Relaxed structures: CaSb2

Films of CaSb2 with (010) faces were cut to different thicknesses. Each has the bulk's composition, and bare surfaces. The in-plane lattice was held at the bulk's, and all atoms relaxed.

CaSb2 (P21/m), relaxed in PBE:
{"group": "P2_1/m", "cell": {"a": 4.686, "b": 4.291, "c": 8.881, "beta": 104.7}, "sites": [["Ca", "2e", 0.0942, 0.75, 0.7088], ["Sb", "2e", 0.2766, 0.25, 0.0137], ["Sb", "2e", 0.448, 0.75, 0.3787]]}

The (010) surface of CaSb2 (P21/m), 4.3 Å film, relaxed in PBE:
6
Lattice="4.6848 0.0225 0 -2.2899 8.5786 0 0 0 15.1419" pbc="T T F"
Sb 1.19 4.804 6.265
Sb -1.116 8.524 6.632
Ca 3.55 2.611 6.737
Ca -1.155 5.99 8.405
Sb 3.51 0.077 8.51
Sb 1.205 3.797 8.877

The (010) surface of CaSb2 (P21/m), 6.4 Å film, relaxed in PBE:
9
Lattice="4.6848 0.0225 0 -2.2899 8.5786 0 0 0 17.2839" pbc="T T F"
Ca 3.534 2.686 6.357
Sb 1.186 5.013 6.382
Sb 1.187 0.27 6.643
Sb 1.198 3.268 8.642
Ca -1.141 6.043 8.642
Sb 1.231 8.522 8.642
Sb 1.187 0.27 10.641
Ca 3.534 2.686 10.927
Sb 1.186 5.013 10.901

The (010) surface of CaSb2 (P21/m), 8.6 Å film, relaxed in PBE:
12
Lattice="4.6848 0.0225 0 -2.2899 8.5786 0 0 0 19.4258" pbc="T T F"
Sb 1.193 4.825 6.402
Ca 3.545 2.648 6.454
Sb 1.174 0.072 6.626
Ca -1.145 6.002 8.4
Sb 3.511 0.099 8.476
Sb 1.206 3.201 8.743
Sb 1.189 5.4 10.683
Sb -1.116 8.503 10.95
Ca 3.54 2.599 11.025
Sb 1.221 8.529 12.8
Sb 1.202 3.776 13.024
Ca -1.15 5.953 12.972

The (010) surface of CaSb2 (P21/m), 10.7 Å film, relaxed in PBE:
15
Lattice="4.6848 0.0225 0 -2.2899 8.5786 0 0 0 21.5678" pbc="T T F"
Sb 1.177 4.915 6.336
Ca 3.555 2.655 6.397
Sb 1.298 0.323 6.572
Ca -1.201 6.081 8.404
Sb 1.105 8.509 8.551
Sb 1.203 3.296 8.662
Sb 1.311 0.035 10.784
Ca 3.56 2.505 10.784
Sb 1.141 5.474 10.784
Sb 1.203 3.296 12.906
Sb 1.105 8.509 13.017
Ca -1.201 6.081 13.163
Sb 1.298 0.323 14.996
Ca 3.555 2.655 15.171
Sb 1.177 4.915 15.232
